Tetragonal Na2Ni2Zn4O7 from first principles

The starting structure is that of K2Zn6O7 (P42nm), with the Zn on one of its sites replaced by Ni, and K replaced by Na.

Method
VASP relaxed the atoms and the lattice in PBE+U, with PBE PAW potentials (O, Na_pv, Ni_pv, Zn), a 520 eV cutoff, Gaussian smearing of 0.05 eV, U = 6.2 eV on Ni d and 2×2×7 k-points along the computed cell's own vectors. r2SCAN was run once at that geometry, with no U, from the same starting spins. The spins are collinear and spin–orbit coupling is left out, so no moment has an orbital part. An atom's moment is the part within a sphere round it, so the atoms' moments needn't add up to the cell's. In a test, such moments on V to Ni lay typically 0.2 to 0.4 μB from measured ordered moments. In a test, a search of spin orders like the one below ended with antiparallel spins for three in four known antiferromagnets, and with parallel ones for seven in eight ferromagnets.

Computing times, on virtual CPUs of a shared Intel Xeon server
Method | k-points | Work | Runs | Total CPU time
PBE+U (VASP) | 2×2×7 | 1 cell of 30 atoms, relaxed | 7 | 6.8 h
r2SCAN (VASP) | 2×2×7 | 1 cell of 30 atoms, fixed geometry | 1 | 2.1 h
A total includes any relaxation, mostly from another method's geometry, and further runs for band edges, spin states, other properties or references, whose cells and meshes can differ.

The PBE+U formation energy is against the pure elements, each relaxed by the same method but with no U on Ni. It includes the fitted corrections of Wang et al. (2021) that the Materials Project uses: −0.687 eV for each O and −2.541 eV for each Ni. In a test on known compounds, such values lay typically 0.05 eV per atom from measured enthalpies, and over 0.18 in one case of ten. It doesn't show whether the crystal is stable against other compounds.

Results
Property | Method and value
Net spin moment of the 30-atom cell | PBE+U gives 0.00 μB, r2SCAN gives 0.00 μB
Formation energy | PBE+U gives −1.508 eV/atom
Volume | PBE+U gives 12.70 Å³ per atom

In PBE+U the state given has antiparallel spins that cancel, and a gap at the computed k-points. Its spins started with sizes of 3 μB on Ni. The crystal was first relaxed from a start with parallel spins, and two other patterns of signs were then tried at that geometry. The lower lay 15 meV per atom of Ni below the first state, so it was relaxed in its turn and is the one given. The first had parallel spins, with a net moment of 8.00 μB for this cell. An order that wasn't tried may lie lower. The relaxation kept the symmetry of the atoms and their starting spins. Any distortions of under 0.02 Å were then averaged out. The crystal started in the space group P42nm and ended in P42/mnm. That change may belong to this one state at 0 K, and need not be seen in a sample.

Structure
The crystal is tetragonal (P42/mnm). Its 30-atom cell in fractional coordinates:
a, b, c = 10.805, 10.805, 3.264 Å; α, β, γ = 90°, 90°, 90°
O 0.0035 0.3008 0.5009
O 0.1992 0.5035 0.0009
O 0.3008 0.0035 0.5009
O 0.8008 0.4965 0.0009
O 0.706 0.294 0.5009
O 0.5 0.5 0.0009
O 0.206 0.206 0.0009
O 0.294 0.706 0.5009
O 0.794 0.794 0.0009
O 0.9965 0.6992 0.5009
O 0.4965 0.8008 0.0009
O 0 0 0.5009
O 0.6992 0.9965 0.5009
O 0.5035 0.1992 0.0009
Na 0.3756 0.3756 0.5009
Na 0.8756 0.1244 0.0009
Na 0.6244 0.6244 0.5009
Na 0.1244 0.8756 0.0009
Ni 0.8738 0.8738 0.5009
Ni 0.6262 0.3738 0.0009
Ni 0.1262 0.1262 0.5009
Ni 0.3738 0.6262 0.0009
Zn 0.5991 0.1465 0.5009
Zn 0.0991 0.3535 0.0009
Zn 0.1465 0.5991 0.5009
Zn 0.9009 0.6465 0.0009
Zn 0.3535 0.0991 0.0009
Zn 0.4009 0.8535 0.5009
Zn 0.6465 0.9009 0.0009
Zn 0.8535 0.4009 0.5009

Spin moments in μB, in the same order of atoms:
PBE+U: −0.02 −0.02 −0.02 0.02 0.05 0.00 −0.05 −0.05 0.05 0.02 −0.02 0.00 0.02 0.02 0.00 0.00 0.00 0.00 1.79 1.79 −1.79 −1.79 0.00 0.00 0.00 0.00 0.00 0.00 0.00 0.00
r2SCAN: −0.04 −0.03 −0.03 0.03 0.09 0.00 −0.09 −0.09 0.09 0.04 −0.04 0.00 0.03 0.04 0.00 0.00 0.00 0.00 1.65 1.65 −1.65 −1.65 0.00 0.00 0.01 0.00 0.01 0.00 −0.01 −0.01